Relaxed structures: BaTiO3

In BaTiO3, one O atom in 18 (site 3 of 5) was replaced by P, S or Se. All runs used one cell of 30 atoms, in which the atoms and the lattice relaxed.

BaTiO3 (C2221), relaxed in r2SCAN:
{"group": "C222_1", "cell": {"a": 5.762, "b": 9.915, "c": 13.986}, "sites": [["Ba", "4b", 0, 0.0008, 0.75], ["Ba", "8c", 0.0144, 0.3342, 0.5966], ["O", "4b", 0, 0.4793, 0.25], ["O", "8c", 0.0004, 0.1645, 0.4196], ["O", "8c", 0.2244, 0.2559, 0.2532], ["O", "8c", 0.2473, 0.0822, 0.5806], ["O", "8c", 0.2488, 0.0843, 0.9191], ["Ti", "4a", 0.0269, 0, 0.5], ["Ti", "8c", 0.0234, 0.3315, 0.3461]]}

P substituting for O (site 3 of 5) in BaTiO3 (C2221), 1 in 18, relaxed in r2SCAN:
30
Lattice="2.8689 -4.9392 -0.009 3.0051 5.0185 -0.0042 -0.0308 0.008 14.4098" pbc="T T T"
Ti 5.721 0 0.016
O 2.761 -3.28 0.983
O 4.395 -0.741 0.97
O 1.367 -0.743 1.106
Ba 2.889 1.576 1.073
Ti 2.578 -1.785 2.218
O 1.48 -2.51 3.412
O 2.943 -0.371 3.608
Ba 5.727 -0.006 3.635
P 1.566 2.281 3.62
Ti 2.865 -1.529 5.169
O 1.263 -0.777 5.996
O 2.73 -3.279 6.135
O 4.166 -0.769 6.152
Ba 3.026 1.754 6.18
Ti 0.111 0.15 7.32
O 1.454 0.862 8.324
O 4.474 0.908 8.44
O 3.022 3.412 8.381
Ba 3.056 -1.504 8.698
Ti 3.179 1.868 9.537
O 4.392 2.563 10.718
O 3.023 0.319 10.778
O 1.778 2.526 10.782
Ba 0.055 0.062 10.855
Ti 2.907 1.686 12.203
Ba 2.861 -1.635 13.019
O 1.545 0.914 13.133
O 4.438 0.896 13.111
O 3.023 3.394 13.18

P substituting for O (site 3 of 5) in BaTiO3 (C2221), 1 in 18, relaxed in PBEsol:
30
Lattice="2.8535 -4.9257 -0.0119 2.9225 4.9662 0.0087 -0.0064 0.0308 14.2703" pbc="T T T"
Ti 5.623 -0.048 0.011
O 2.733 -3.291 1.012
O 4.277 -0.788 0.979
Ba 2.847 1.547 1.046
O 1.337 -0.767 1.123
Ti 2.617 -1.751 2.177
O 1.579 -2.45 3.485
O 2.961 -0.298 3.556
Ba 5.694 0.01 3.593
P 1.628 2.297 3.58
Ti 2.868 -1.488 5.071
O 1.304 -0.747 5.945
O 2.774 -3.235 6.081
O 4.191 -0.729 6.084
Ba 2.995 1.749 6.122
Ti 0.099 0.164 7.216
O 1.449 0.86 8.279
O 2.945 3.37 8.311
O 4.389 0.879 8.371
Ba 2.984 -1.52 8.598
Ti 3.057 1.814 9.423
O 4.266 2.502 10.645
Ba 0.032 0.051 10.731
O 2.927 0.26 10.694
O 1.67 2.479 10.696
Ti 2.836 1.649 12.073
Ba 2.827 -1.64 12.865
O 1.481 0.88 13.045
O 4.363 0.868 12.999
O 2.941 3.352 13.072

S substituting for O (site 3 of 5) in BaTiO3 (C2221), 1 in 18, relaxed in r2SCAN:
30
Lattice="2.878 -4.978 -0.0145 2.9739 5.034 0.001 -0.0325 0.0218 14.2781" pbc="T T T"
Ti 5.697 0.001 0.029
O 2.806 -3.34 1.011
O 4.374 -0.76 0.993
O 1.383 -0.812 1.1
Ba 2.879 1.592 1.119
Ti 2.624 -1.753 2.216
O 1.563 -2.502 3.442
O 2.914 -0.356 3.549
Ba 5.686 0.005 3.598
S 1.574 2.289 3.588
Ti 2.855 -1.522 5.062
O 1.316 -0.787 5.948
O 4.187 -0.773 6.036
O 2.764 -3.305 6.057
Ba 3.002 1.763 6.071
Ti 0.09 0.172 7.235
O 1.434 0.865 8.253
O 4.438 0.893 8.342
O 2.976 3.414 8.296
Ba 3.022 -1.518 8.586
Ti 3.126 1.865 9.438
O 4.341 2.555 10.622
O 2.985 0.311 10.686
O 1.728 2.515 10.69
Ba 0.034 0.062 10.75
Ti 2.869 1.697 12.105
Ba 2.848 -1.64 12.897
O 1.519 0.908 13.044
O 4.416 0.894 13.015
O 2.974 3.4 13.069

S substituting for O (site 3 of 5) in BaTiO3 (C2221), 1 in 18, relaxed in PBEsol:
30
Lattice="2.8611 -4.9571 -0.0078 2.9121 4.9872 0.0005 -0.017 0.0115 14.1593" pbc="T T T"
Ti 5.63 -0.042 0.013
O 2.781 -3.321 1.029
O 4.291 -0.785 1.009
O 1.364 -0.809 1.112
Ba 2.85 1.57 1.091
Ti 2.652 -1.734 2.171
O 1.625 -2.46 3.473
O 2.932 -0.31 3.525
S 1.617 2.305 3.549
Ba 5.654 0.02 3.558
Ti 2.85 -1.494 4.988
O 1.335 -0.778 5.91
O 2.779 -3.284 6.017
O 4.204 -0.759 5.999
Ba 2.969 1.745 6.016
Ti 2.931 -4.791 7.133
O 1.429 0.844 8.209
O 2.919 3.356 8.236
O 4.367 0.853 8.283
Ba 2.961 -1.54 8.509
Ti 3.025 1.809 9.332
Ba 0.016 0.035 10.645
O 2.913 0.241 10.618
O 1.646 2.456 10.609
O 4.244 2.485 10.559
Ti 2.819 1.631 11.983
Ba 2.819 -1.67 12.771
O 4.352 0.848 12.919
O 1.466 0.855 12.961
O 2.911 3.346 12.974

Se substituting for O (site 3 of 5) in BaTiO3 (C2221), 1 in 18, relaxed in r2SCAN:
30
Lattice="2.8704 -4.9713 -0.017 3.0374 5.0698 -0.0122 -0.0675 0.0072 14.4441" pbc="T T T"
Ti 5.768 0.073 0.024
O 2.82 -3.297 0.942
O 4.455 -0.682 0.978
Ba 2.912 1.632 1.041
O 1.406 -0.772 1.068
Ti 2.564 -1.764 2.241
O 1.472 -2.572 3.356
O 2.88 -0.447 3.612
Se 1.595 2.163 3.636
Ba 5.607 -0.007 3.66
Ti 2.802 -1.544 5.171
O 1.237 -0.814 6.012
O 2.683 -3.326 6.135
O 4.113 -0.788 6.129
Ba 3.015 1.783 6.242
Ti 0.084 0.167 7.353
O 1.428 0.871 8.327
O 4.487 0.929 8.445
O 3.025 3.459 8.396
Ba 3.067 -1.481 8.724
Ti 3.217 1.921 9.577
O 1.402 -2.45 10.738
O 3.051 0.368 10.778
O 1.806 2.572 10.793
Ba 0.043 0.074 10.897
Ti 2.914 1.739 12.237
Ba 2.853 -1.616 13.062
O 1.553 0.941 13.138
O 4.451 0.924 13.125
O 3.022 3.426 13.193

Se substituting for O (site 3 of 5) in BaTiO3 (C2221), 1 in 18, relaxed in PBEsol:
30
Lattice="2.8615 -4.9548 -0.0125 2.9494 5.0075 -0.0051 -0.0389 0.011 14.2876" pbc="T T T"
Ti 5.672 0.027 0.027
O 2.783 -3.304 0.973
O 4.33 -0.738 0.98
Ba 2.888 1.611 1.005
O 1.37 -0.79 1.091
Ti 2.624 -1.705 2.206
O 1.607 -2.487 3.453
O 2.947 -0.37 3.557
Ba 5.595 0.025 3.622
Se 1.68 2.203 3.577
Ti 2.81 -1.527 5.073
O 1.282 -0.794 5.951
O 2.727 -3.298 6.074
O 4.146 -0.775 6.065
Ba 2.974 1.746 6.171
Ti 2.928 -4.8 7.232
O 1.42 0.849 8.267
O 2.942 3.388 8.311
O 4.396 0.873 8.362
Ba 2.988 -1.524 8.609
Ti 3.078 1.834 9.453
O 4.298 2.527 10.638
O 2.942 0.281 10.679
O 1.685 2.494 10.688
Ba 0.02 0.047 10.76
Ti 2.842 1.68 12.096
Ba 2.825 -1.637 12.892
O 1.485 0.883 13.038
O 4.372 0.87 12.991
O 2.942 3.361 13.061
